Co2Fe2Ni (I4mm)

Co2Fe2Ni was built from Mn2Fe2Ni (Fmm2; itself made from Fe by substitution) by replacing Mn by Co.

Structure relaxed by PBE in a DFT program. Relaxed separately: the machine-learned potential PET-OMat-S.

Computing times, on virtual CPUs of a shared Intel Xeon (Granite Rapids) server
Method | k-points | One run
PBE | 15×15×15 | 73 s on 16 CPUs
PET-OMat-S | n/a | under 1 s on 1 CPU
One run is the wall time to compute the 5-atom cell from scratch, at fixed geometry with those k-points, plus any analysis of its bands, orbitals and charges, which differs between methods.

The cell's proportions changed by 37% as it relaxed. The density of states is a broadened average over interpolated bands, and can be 20% or more from the value at the Fermi level itself. Bulk Co2Fe2Ni was computed with parallel spins. At its relaxed geometry under PBE, the lower of two antiparallel starts ends within 15 meV per magnetic atom, so the true order is left open.

Property | PBE | PET-OMat-S
Formation energy (eV/atom) | 0.015 | 0.013
Spin moment per atom (μB) | 1.79 | n/a
Volume per atom (Å³) | 11.26 | 11.20
Bulk modulus (GPa) | n/a | 167
Density of states at E_F (states/eV per atom) | 0.84 | n/a

It has no band gap in PBE, and the states at the Fermi level are mainly Co d and Fe d.

At 0 K, PET-OMat-S finds no imaginary vibration in a supercell of 20 atoms.

The crystal is tetragonal, I4mm (No. 107), with a = 2.487 Å, c = 18.198 Å. Its sites are Co 2a (0, 0, 0.9988), 2a (0, 0, 0.4050); Fe 2a (0, 0, 0.8029), 2a (0, 0, 0.1966); Ni 2a (0, 0, 0.5967).